Relaxed structures from a DFT study of O on As's site in GaAs (F-43m)

They can include metastable forms, forms that only their symmetry keeps from distorting, and reference structures, such as a clean host or a free molecule. Many lattices were held, and may come from another functional.

A supercell with the defect (31 As, 32 Ga and 1 O atoms, charge +1), relaxed in r2SCAN:
64
Lattice="0 11.3437 0 -11.3437 0 0 0 0 11.3437" pbc="T T T"
Ga -2.842 2.805 0.006
Ga -5.71 5.619 0.005
Ga -11.314 5.677 0.006
Ga -2.785 8.544 0.005
Ga -11.065 0.117 0.118
Ga -8.626 2.556 0.118
O -9.644 1.137 1.136
As -4.273 1.421 1.42
As -7.178 4.158 1.416
As -1.462 4.299 1.399
As -9.928 7.11 1.42
As -4.278 7.115 1.402
As -7.101 9.938 1.376
As -1.321 10.015 1.416
Ga -8.626 0.117 2.557
Ga -2.842 0.005 2.806
Ga -5.69 2.844 2.845
Ga -8.514 5.677 2.806
Ga -5.695 8.53 2.841
Ga -0.01 8.525 2.845
Ga -2.886 5.721 2.866
Ga -0.278 3.112 3.114
As -7.178 1.417 4.157
As -7.102 7.088 4.238
As -4.251 9.939 4.239
As -9.924 10.015 4.157
As -1.463 1.4 4.298
As -9.907 4.299 4.298
As -4.278 4.265 4.264
As -1.428 7.115 4.264
Ga -5.71 0.004 5.621
Ga -8.513 8.544 5.62
Ga -11.314 0.005 5.678
Ga -8.514 2.805 5.678
Ga -2.886 2.864 5.722
Ga -5.693 5.683 5.684
Ga -0.029 5.721 5.722
Ga -2.848 8.528 5.684
As -9.928 1.421 7.109
As -4.278 1.403 7.114
As -7.102 4.239 7.087
As -1.428 4.265 7.114
As -9.91 7.115 7.114
As -4.254 7.091 7.09
As -7.08 9.917 7.061
As -1.403 9.939 7.087
Ga -2.785 0.004 8.546
Ga -5.695 2.84 8.531
Ga -0.01 2.845 8.526
Ga -8.513 5.619 8.546
Ga -2.848 5.683 8.529
Ga -5.666 8.501 8.502
Ga -0.005 8.53 8.531
Ga -8.487 11.322 8.484
As -7.101 1.377 9.937
As -4.251 4.239 9.938
As -7.08 7.062 9.916
As -1.403 7.088 9.938
As -9.884 9.938 9.937
As -4.225 9.917 9.916
As -1.321 1.417 10.014
As -9.924 4.158 10.014
Ga -8.487 8.483 11.323
Ga -5.648 11.322 11.323

A supercell with the defect (107 As, 108 Ga and 1 O atoms, charge +1), relaxed in r2SCAN:
216
Lattice="0 17.0155 0 -17.0155 0 0 0 0 17.0155" pbc="T T T"
Ga -5.676 -0.001 -0.001
Ga -8.51 2.828 0.002
Ga -2.839 2.81 -0.001
Ga -11.402 5.61 0.001
Ga -16.988 5.676 -0.001
Ga -5.67 5.663 0.003
Ga -8.52 8.487 0.002
Ga -2.826 8.507 0.003
Ga -17.007 11.347 0.003
Ga -5.651 11.357 0.003
Ga -2.774 14.239 0.002
Ga -16.731 0.118 0.119
Ga -14.297 2.553 0.117
O -15.316 1.139 1.136
As -9.933 1.413 1.413
As -4.265 1.422 1.423
As -12.856 4.145 1.418
As -7.096 4.253 1.418
As -1.455 4.293 1.399
As -15.601 7.102 1.421
As -9.963 7.053 1.412
As -4.268 7.104 1.416
As -12.761 9.926 1.417
As -7.098 9.934 1.412
As -1.417 9.932 1.418
As -15.593 12.77 1.413
As -9.939 12.775 1.413
As -4.218 12.799 1.412
As -12.772 15.608 1.374
As -7.089 15.597 1.418
As -1.31 15.692 1.418
Ga -14.298 0.118 2.551
Ga -8.511 0.003 2.828
Ga -11.348 2.837 2.836
Ga -5.685 2.841 2.841
Ga -14.178 5.676 2.808
Ga -8.517 5.672 2.833
Ga -11.348 8.502 2.831
Ga -5.686 8.522 2.842
Ga -0.004 8.521 2.84
Ga -14.182 11.347 2.827
Ga -8.518 11.354 2.832
Ga -2.835 11.353 2.834
Ga -11.361 14.197 2.834
Ga -5.666 14.183 2.832
Ga -0.001 14.186 2.837
Ga -2.84 17.014 2.81
Ga -2.875 5.711 2.869
Ga -0.266 3.1 3.102
As -12.857 1.419 4.144
As -15.598 15.692 4.146
As -12.767 7.079 4.246
As -9.935 9.929 4.248
As -12.771 12.772 4.242
As -7.094 12.77 4.248
As -9.937 15.606 4.243
As -4.244 15.602 4.248
As -7.096 1.418 4.254
As -1.458 1.398 4.294
As -15.579 4.293 4.291
As -9.931 4.25 4.25
As -4.276 4.264 4.265
As -7.104 7.096 4.253
As -1.429 7.112 4.265
As -15.598 9.932 4.253
As -4.261 9.94 4.253
As -1.415 12.766 4.251
Ga -11.404 0.003 5.609
Ga -14.181 14.239 5.61
Ga -5.672 0.002 5.663
Ga -14.179 2.81 5.675
Ga -8.517 2.834 5.671
Ga -2.877 2.868 5.712
Ga -11.345 5.668 5.668
Ga -5.694 5.686 5.686
Ga -0.033 5.711 5.711
Ga -14.183 8.507 5.662
Ga -8.519 8.515 5.673
Ga -2.85 8.53 5.686
Ga -17.013 11.353 5.671
Ga -11.351 11.35 5.666
Ga -5.679 11.355 5.674
Ga -8.515 14.187 5.666
Ga -2.833 14.18 5.668
Ga -16.99 17.014 5.676
As -15.602 1.422 7.101
As -9.964 1.412 7.053
As -4.269 1.414 7.105
As -12.767 4.246 7.079
As -7.104 4.252 7.096
As -1.429 4.264 7.112
As -15.596 7.104 7.103
As -9.935 7.089 7.089
As -4.263 7.098 7.098
As -12.767 9.924 7.081
As -7.095 9.93 7.09
As -1.417 9.94 7.097
As -15.592 12.799 7.054
As -9.929 12.764 7.083
As -4.254 12.77 7.09
As -12.773 15.608 7.074
As -7.09 15.602 7.082
As -1.412 15.602 7.08
Ga -14.179 -0.001 8.512
Ga -8.521 0.004 8.487
Ga -2.827 0.002 8.508
Ga -11.348 2.832 8.501
Ga -5.687 2.842 8.523
Ga -0.005 2.841 8.521
Ga -14.182 5.663 8.506
Ga -8.519 5.674 8.515
Ga -2.85 5.686 8.53
Ga -11.35 8.508 8.508
Ga -5.68 8.516 8.516
Ga -0.006 8.522 8.522
Ga -8.511 11.347 8.507
Ga -14.182 11.357 8.487
Ga -2.838 11.355 8.515
Ga -17.011 14.183 8.502
Ga -11.347 14.183 8.495
Ga -5.672 14.187 8.508
As -12.762 1.417 9.925
As -7.099 1.412 9.935
As -1.418 1.418 9.932
As -9.935 4.247 9.929
As -15.598 4.253 9.932
As -4.26 4.252 9.94
As -12.766 7.081 9.925
As -7.095 7.089 9.93
As -1.417 7.096 9.94
As -15.592 9.934 9.934
As -9.927 9.922 9.923
As -4.254 9.93 9.931
As -12.762 12.759 9.914
As -7.087 12.762 9.923
As -1.412 12.77 9.93
As -15.597 15.597 9.925
As -9.924 15.597 9.915
As -4.246 15.602 9.926
Ga -17.007 0.003 11.347
Ga -11.337 -0.001 11.334
Ga -14.182 2.828 11.346
Ga -11.35 5.666 11.35
Ga -8.511 8.507 11.347
Ga -11.344 11.338 11.338
Ga -5.671 11.347 11.347
Ga -14.178 14.173 11.334
Ga -8.502 14.181 11.338
Ga -5.651 0.004 11.357
Ga -8.517 2.833 11.353
Ga -2.835 2.834 11.353
Ga -17.013 5.672 11.353
Ga -5.679 5.674 11.354
Ga -14.182 8.487 11.356
Ga -2.838 8.515 11.355
Ga -17.012 11.354 11.354
Ga -2.831 14.187 11.351
As -12.745 15.581 12.74
As -15.593 1.413 12.769
As -9.939 1.413 12.775
As -4.217 1.412 12.8
As -12.77 4.242 12.772
As -7.093 4.247 12.771
As -1.414 4.25 12.767
As -15.592 7.053 12.799
As -9.928 7.082 12.764
As -4.253 7.089 12.771
As -12.761 9.914 12.759
As -7.087 9.922 12.763
As -1.412 9.929 12.771
As -15.592 12.775 12.775
As -9.917 12.753 12.753
As -4.247 12.764 12.765
As -7.079 15.597 12.76
As -1.407 15.606 12.773
Ga -8.498 -0.001 14.172
Ga -2.773 0.003 14.24
Ga -11.361 2.834 14.196
Ga -5.665 2.832 14.184
Ga 0 2.837 14.184
Ga -14.181 5.61 14.238
Ga -8.514 5.666 14.186
Ga -2.832 5.668 14.181
Ga -17.011 8.502 14.184
Ga -11.346 8.495 14.182
Ga -5.672 8.508 14.186
Ga -14.177 11.335 14.172
Ga -8.502 11.338 14.18
Ga -2.83 11.35 14.187
Ga -17.013 14.197 14.197
Ga -11.332 14.169 14.168
Ga -5.659 14.183 14.183
Ga -14.155 16.992 14.151
As -12.772 1.374 15.608
As -7.089 1.417 15.598
As -9.936 4.242 15.606
As -4.243 4.246 15.603
As -12.772 7.074 15.608
As -7.089 7.081 15.602
As -1.41 7.079 15.603
As -15.597 9.926 15.597
As -9.923 9.914 15.597
As -4.245 9.924 15.602
As -12.744 12.74 15.58
As -7.078 12.759 15.598
As -1.406 12.772 15.606
As -15.554 15.608 15.608
As -9.904 15.581 15.581
As -4.238 15.608 15.609
As -1.308 1.419 15.693
As -15.598 4.145 15.692
Ga -14.177 8.513 17.013
Ga -11.336 11.335 17.013
Ga -14.154 14.152 16.99
Ga -8.498 14.173 17.014
Ga -11.315 16.992 16.991

A supercell with the defect (31 As, 32 Ga and 1 O atoms, charge +1), relaxed in HSE06 with r2SCAN's correction to the forces for the k-mesh:
64
Lattice="0 11.3332 0 -11.3332 0 0 0 0 11.3332" pbc="T T T"
Ga -2.84 2.802 0.006
Ga -5.704 5.614 0.006
Ga -11.302 5.671 0.006
Ga -2.781 8.537 0.006
Ga -11.052 0.113 0.114
Ga -8.614 2.551 0.114
O -9.626 1.126 1.127
As -4.27 1.419 1.419
As -7.172 4.153 1.413
As -1.467 4.301 1.398
As -9.919 7.103 1.419
As -4.275 7.11 1.4
As -7.092 9.926 1.373
As -1.319 10.006 1.414
Ga -8.613 0.112 2.552
Ga -2.839 0.005 2.802
Ga -5.685 2.842 2.843
Ga -8.506 5.672 2.802
Ga -5.689 8.522 2.838
Ga -0.009 8.517 2.843
Ga -2.886 5.719 2.862
Ga -0.297 3.129 3.13
As -7.172 1.415 4.152
As -7.096 7.081 4.235
As -4.247 9.93 4.235
As -9.914 10.006 4.152
As -1.467 1.398 4.3
As -9.897 4.301 4.3
As -4.275 4.261 4.261
As -1.427 7.109 4.261
Ga -5.704 0.006 5.615
Ga -8.506 8.537 5.615
Ga -11.302 0.005 5.672
Ga -8.506 2.802 5.673
Ga -2.886 2.861 5.719
Ga -5.688 5.678 5.679
Ga -0.029 5.719 5.719
Ga -2.845 8.521 5.679
As -9.919 1.419 7.103
As -4.275 1.402 7.109
As -7.096 4.235 7.08
As -1.427 4.261 7.108
As -9.9 7.11 7.109
As -4.25 7.084 7.083
As -7.073 9.907 7.053
As -1.401 9.93 7.08
Ga -2.781 0.006 8.537
Ga -5.689 2.838 8.523
Ga -0.009 2.842 8.518
Ga -8.506 5.614 8.537
Ga -2.845 5.678 8.521
Ga -5.66 8.494 8.494
Ga -0.005 8.522 8.523
Ga -8.477 11.31 8.474
As -7.092 1.374 9.925
As -4.247 4.235 9.929
As -7.072 7.054 9.906
As -1.401 7.081 9.929
As -9.873 9.926 9.926
As -4.219 9.907 9.906
As -1.319 1.415 10.006
As -9.913 4.153 10.005
Ga -8.478 8.473 11.311
Ga -5.641 11.31 11.31

A supercell with the defect (31 As, 32 Ga and 1 O atoms, charge +1), relaxed in PBEsol with r2SCAN's correction to the forces for the k-mesh:
64
Lattice="0 11.3667 0 -11.3667 0 0 0 0 11.3667" pbc="T T T"
Ga -2.848 2.809 0.005
Ga -5.721 5.629 0.007
Ga -11.333 5.69 0.006
Ga -2.787 8.562 0.006
Ga -11.085 0.122 0.121
Ga -8.646 2.561 0.121
O -9.677 1.154 1.152
As -4.285 1.425 1.424
As -7.194 4.165 1.416
As -1.468 4.312 1.397
As -9.949 7.129 1.423
As -4.288 7.13 1.403
As -7.116 9.958 1.379
As -1.323 10.037 1.415
Ga -8.646 0.122 2.56
Ga -2.849 0.003 2.809
Ga -8.531 5.69 2.808
Ga -5.707 8.548 2.848
Ga -5.702 2.852 2.852
Ga -2.891 5.732 2.87
Ga -0.011 8.544 2.853
Ga -0.275 3.113 3.116
As -7.194 1.417 4.164
As -7.116 7.1 4.247
As -9.94 10.037 4.164
As -4.259 9.958 4.248
As -1.47 1.396 4.311
As -9.922 4.312 4.31
As -4.286 4.274 4.273
As -1.431 7.129 4.273
Ga -5.722 0.006 5.63
Ga -8.531 8.563 5.629
Ga -11.334 0.003 5.691
Ga -8.53 2.809 5.689
Ga -2.89 2.869 5.732
Ga -5.704 5.694 5.696
Ga -0.028 5.732 5.732
Ga -2.854 8.545 5.696
As -9.949 1.425 7.126
As -4.288 1.403 7.13
As -7.116 4.247 7.1
As -1.431 4.274 7.128
As -9.927 7.131 7.129
As -4.262 7.104 7.104
As -7.093 9.936 7.074
As -1.406 9.958 7.101
Ga -5.707 2.846 8.548
Ga -0.011 2.852 8.543
Ga -2.854 5.695 8.546
Ga -5.678 8.518 8.519
Ga -0.006 8.548 8.549
Ga -8.504 11.344 8.499
Ga -2.788 0.006 8.564
Ga -8.532 5.629 8.562
As -7.092 7.074 9.934
As -4.232 9.935 9.935
As -7.116 1.379 9.958
As -1.322 1.417 10.036
As -9.942 4.165 10.036
As -4.258 4.247 9.958
As -1.405 7.1 9.958
As -9.904 9.958 9.958
Ga -8.502 8.498 11.343
Ga -5.658 11.344 11.345
